Relaxed structures: Hf2ZrTiO8

In Hf2ZrTiO8, every Ti atom was replaced by Si or Ge. Each began in the structure of Hf2ZrTiO8, and the atoms and the lattice relaxed within its symmetry.

Hf2ZrTiO8 (Cm), unstable to distortion according to a learned potential, relaxed in PBE (VASP):
{"group": "Cm", "cell": {"a": 11.917, "b": 3.548, "c": 6.171, "beta": 99.95}, "sites": [["Hf", "2a", 0.0002, 0.5, 0.4996], ["Hf", "2a", 0.2527, 0.5, 0.2518], ["O", "2a", 0.0667, 0, 0.6775], ["O", "2a", 0.0689, 0.5, 0.198], ["O", "2a", 0.1872, 0, 0.0398], ["O", "2a", 0.193, 0.5, 0.5867], ["O", "2a", 0.3079, 0, 0.426], ["O", "2a", 0.3143, 0.5, 0.9438], ["O", "2a", 0.4383, 0.5, 0.3153], ["O", "2a", 0.439, 0, 0.8081], ["Ti", "2a", 0.2368, 0, 0.7581], ["Zr", "2a", 0.4949, 0.5, 0.9954]]}

Hf2ZrSiO8 (Cm), unstable to distortion according to a learned potential, relaxed in PBE (VASP):
{"group": "Cm", "cell": {"a": 15.772, "b": 3.213, "c": 6.173, "beta": 91.41}, "sites": [["Hf", "2a", 0.0135, 0.5, 0.4635], ["Hf", "2a", 0.2299, 0.5, 0.8749], ["O", "2a", 0.0521, 0.5, 0.7939], ["O", "2a", 0.0977, 0, 0.3887], ["O", "2a", 0.1936, 0, 0.0643], ["O", "2a", 0.2223, 0, 0.6508], ["O", "2a", 0.2411, 0.5, 0.3412], ["O", "2a", 0.3504, 0.5, 0.9182], ["O", "2a", 0.4476, 0.5, 0.5705], ["O", "2a", 0.4726, 0, 0.1485], ["Si", "2a", 0.2043, 0, 0.3622], ["Zr", "2a", 0.4749, 0.5, 0.9233]]}

Hf2ZrGeO8 (Cm), unstable to distortion according to a learned potential, relaxed in PBE (VASP):
{"group": "Cm", "cell": {"a": 12.532, "b": 3.652, "c": 5.935, "beta": 94.39}, "sites": [["Ge", "2a", 0.2098, 0, 0.7037], ["Hf", "2a", 0.0018, 0.5, 0.5097], ["Hf", "2a", 0.2557, 0.5, 0.2202], ["O", "2a", 0.061, 0, 0.6405], ["O", "2a", 0.0822, 0.5, 0.2215], ["O", "2a", 0.182, 0.5, 0.6261], ["O", "2a", 0.1939, 0, 0.0113], ["O", "2a", 0.285, 0, 0.4368], ["O", "2a", 0.3357, 0.5, 0.9468], ["O", "2a", 0.4265, 0.5, 0.3311], ["O", "2a", 0.4708, 0, 0.843], ["Zr", "2a", 0.4957, 0.5, 0.0093]]}

Hf2ZrSiO8 (Cm), held on the lattice of Hf2ZrTiO8, relaxed in PBE (VASP):
{"group": "Cm", "cell": {"a": 11.952, "b": 3.546, "c": 6.162, "beta": 99.87}, "sites": [["Hf", "2a", 0.2538, 0.5, 0.1987], ["Hf", "2a", 0.4958, 0, 0.5146], ["O", "2a", 0.0649, 0, 0.6308], ["O", "2a", 0.0799, 0.5, 0.2305], ["O", "2a", 0.1837, 0.5, 0.6542], ["O", "2a", 0.1972, 0, 0.997], ["O", "2a", 0.281, 0, 0.4623], ["O", "2a", 0.3363, 0.5, 0.9434], ["O", "2a", 0.4236, 0.5, 0.3227], ["O", "2a", 0.4764, 0, 0.8345], ["Si", "2a", 0.2077, 0, 0.6937], ["Zr", "2a", 0.4997, 0.5, 0.0175]]}
